Relaxed structures: Sc2O3

In Sc2O3, one Sc atom in 12 (site 3 of 3) was replaced by Na or V. All runs used one cell of 30 atoms, in which the atoms and the lattice relaxed.

Na substituting for Sc (site 3 of 3) in Sc2O3 (C2/m), 1 in 12, spin-polarized, relaxed in r2SCAN (VASP):
30
Lattice="0.001 -6.4552 0.0459 6.6987 -1.6149 -0.0049 -1.5051 -3.2836 7.8829" pbc="T T T"
O 0.123 -0.074 0.005
O 4.218 -6.47 0.181
O 4.35 -3.184 0.298
Sc 2.342 -6.484 0.997
Sc 2.403 -3.198 1.065
Sc 6.072 -3.297 1.43
Na 5.876 -6.508 1.52
O 1.317 -1.626 2.168
O 1.362 -4.843 2.293
O 5.822 -4.74 2.79
O 5.812 -8.186 2.993
O 3.3 -6.451 2.964
O 3.292 -3.295 2.962
Sc 1.17 -6.506 3.865
Sc 1.008 -3.228 3.869
Sc 4.197 -4.855 4.028
Sc 3.975 -8.1 4.092
O 1.921 -8.1 4.921
O 1.797 -4.867 4.904
O -0.551 -6.575 5.147
O -0.534 -3.234 5.265
O 3.943 -6.474 5.62
O 3.921 -9.742 5.674
Sc -0.825 -4.88 6.421
Sc -0.919 -8.143 6.599
Sc 2.79 -4.891 6.765
Sc 2.856 -8.126 6.89
O 0.854 -8.062 7.63
O 0.866 -4.967 7.555
O 5.136 -8.027 7.781

Na substituting for Sc (site 3 of 3) in Sc2O3 (C2/m), 1 in 12, spin-polarized, relaxed in PBEsol (VASP):
30
Lattice="0.0019 -6.3996 0.0314 6.6607 -1.6019 0.0098 -1.4746 -3.2377 7.8288" pbc="T T T"
O 4.198 -6.404 0.188
O 4.311 -3.179 0.306
Sc 2.336 -6.408 1.013
Sc 2.363 -3.197 1.07
Sc 6.025 -3.244 1.437
Na 5.862 -6.434 1.527
O 1.316 -1.607 2.15
O 1.352 -4.809 2.26
O 5.793 -4.672 2.805
O 3.323 -6.402 2.948
O 5.798 -8.135 2.97
O 3.296 -3.241 2.951
Sc 1.174 -6.417 3.803
Sc 1.049 -3.21 3.81
Sc 4.152 -4.805 4.024
Sc 3.983 -8.019 4.064
O 1.926 -8.021 4.865
O 1.825 -4.815 4.892
O -0.524 -6.502 5.113
O -0.524 -3.195 5.2
O 3.91 -9.641 5.637
O 3.934 -6.415 5.6
Sc -0.789 -4.828 6.373
Sc -0.897 -8.059 6.53
Sc 2.835 -8.038 6.819
Sc 2.8 -4.836 6.752
O 0.863 -7.988 7.549
O 0.88 -4.897 7.521
O 5.148 -7.939 7.744
O -1.397 -3.324 7.797

V substituting for Sc (site 3 of 3) in Sc2O3 (C2/m), 1 in 12, spin-polarized, relaxed in r2SCAN (VASP):
30
Lattice="-0.0027 -6.3786 0.0148 6.6176 -1.5918 -0.0191 -1.497 -3.2082 7.861" pbc="T T T"
O 6.603 -7.945 0.013
O 4.256 -3.184 0.26
O 4.341 -6.371 0.352
Sc 2.362 -6.382 1.108
Sc 2.311 -3.188 1.056
V 6.02 -6.352 1.367
Sc 5.899 -3.17 1.45
O 1.217 -4.801 2.169
O 1.226 -1.618 2.201
O 5.647 -4.883 2.597
O 5.662 -7.915 2.66
O 3.302 -3.212 2.946
O 3.212 -6.389 3.016
Sc 1.045 -6.391 3.827
Sc 1.054 -3.206 3.822
Sc 4.062 -7.976 4.022
Sc 4.056 -4.809 4.022
O 1.821 -7.996 4.899
O 1.821 -4.787 4.89
O -0.581 -3.195 5.147
O -0.566 -6.398 5.188
O 3.858 -9.58 5.677
O 3.871 -6.386 5.667
Sc -0.804 -4.795 6.418
Sc -0.821 -7.986 6.452
Sc 2.8 -7.994 6.789
Sc 2.811 -4.787 6.795
O 0.873 -8.021 7.594
O 0.87 -4.771 7.587
O -1.461 -6.38 7.867

V substituting for Sc (site 3 of 3) in Sc2O3 (C2/m), 1 in 12, spin-polarized, relaxed in PBEsol (VASP):
30
Lattice="-0.0022 -6.3357 0.0153 6.5747 -1.5816 -0.02 -1.4885 -3.1873 7.8089" pbc="T T T"
O 6.562 -7.894 0.015
O 4.227 -3.163 0.255
O 4.318 -6.331 0.362
Sc 2.3 -3.169 1.05
Sc 2.353 -6.342 1.106
V 6.002 -6.308 1.335
Sc 5.855 -3.146 1.444
O 1.22 -4.77 2.16
O 1.218 -1.611 2.19
O 5.635 -7.84 2.634
O 5.614 -4.866 2.571
O 3.297 -3.19 2.919
O 3.187 -6.347 3.002
Sc 1.035 -6.347 3.8
Sc 1.036 -3.185 3.793
Sc 4.041 -7.921 3.998
Sc 4.031 -4.777 3.999
O 1.804 -7.945 4.868
O 1.802 -4.753 4.861
O -0.574 -6.358 5.146
O -0.59 -3.173 5.104
O 3.824 -9.517 5.641
O 3.837 -6.344 5.632
Sc -0.823 -7.932 6.42
Sc -0.8 -4.764 6.375
Sc 2.78 -7.943 6.742
Sc 2.788 -4.755 6.748
O 0.87 -7.972 7.546
O 0.864 -4.739 7.538
O -1.454 -6.334 7.815
